Computed properties of La3CuO6 (P2/m)

The starting structure is a calculated one, made by putting other elements into a structure from the Materials Project or the Crystallography Open Database and relaxing it with the learned potential PET-OMat.

We optimised the atoms and lattice with plane-wave HSE06, keeping the symmetry. For comparison we relaxed it with r2SCAN and the machine-learned potential MACE-MPA-0+D3(BJ).

Computing times, on virtual CPUs of a shared AMD EPYC server
Method | k-points | One run
HSE06 | 6×4×4 | 79 s on 2 CPUs
r2SCAN | 6×4×4 | 62 s on 1 CPU
r2SCAN+D3(BJ)-ATM | 6×4×4 | 35 s on 1 CPU
MACE-MPA-0+D3(BJ) | n/a | under 1 s on 1 CPU
One run is the wall time to compute the 10-atom cell from scratch, at fixed geometry with those k-points, plus any analysis of its bands, orbitals and charges, which differs between methods.

{"space_group": "P2/m (No. 10)", "abc_angstrom": [3.964, 5.597, 6.849], "angles": [90, 103.38, 90], "sites": [["O", "4o", 0.126, 0.2363, 0.3428], ["O", "2j", 0.5, 0.2551, 0], ["Cu", "1c", 0, 0, 0.5], ["La", "1a", 0, 0, 0], ["La", "2n", 0.6137, 0.5, 0.2792]]}

Cu has 4 O at 1.85 Å.

At 0 K, PBEsol in a DFT program finds no imaginary vibration at the zone centre.

Band gap (eV): HSE06 gives 2.36, r2SCAN gives 1.13
Formation energy (eV/atom): HSE06 gives −2.786, r2SCAN gives −2.975, MACE-MPA-0+D3(BJ) gives −2.961
Volume per atom (Å³): HSE06 gives 14.78, r2SCAN gives 14.86, MACE-MPA-0+D3(BJ) gives 14.91
Bulk modulus (GPa): MACE-MPA-0+D3(BJ) gives 125
Harmonic-mean hole mass (m_e): r2SCAN gives 2.56
Shear modulus (GPa): MACE-MPA-0+D3(BJ) gives 48

In HSE06 the gap is indirect.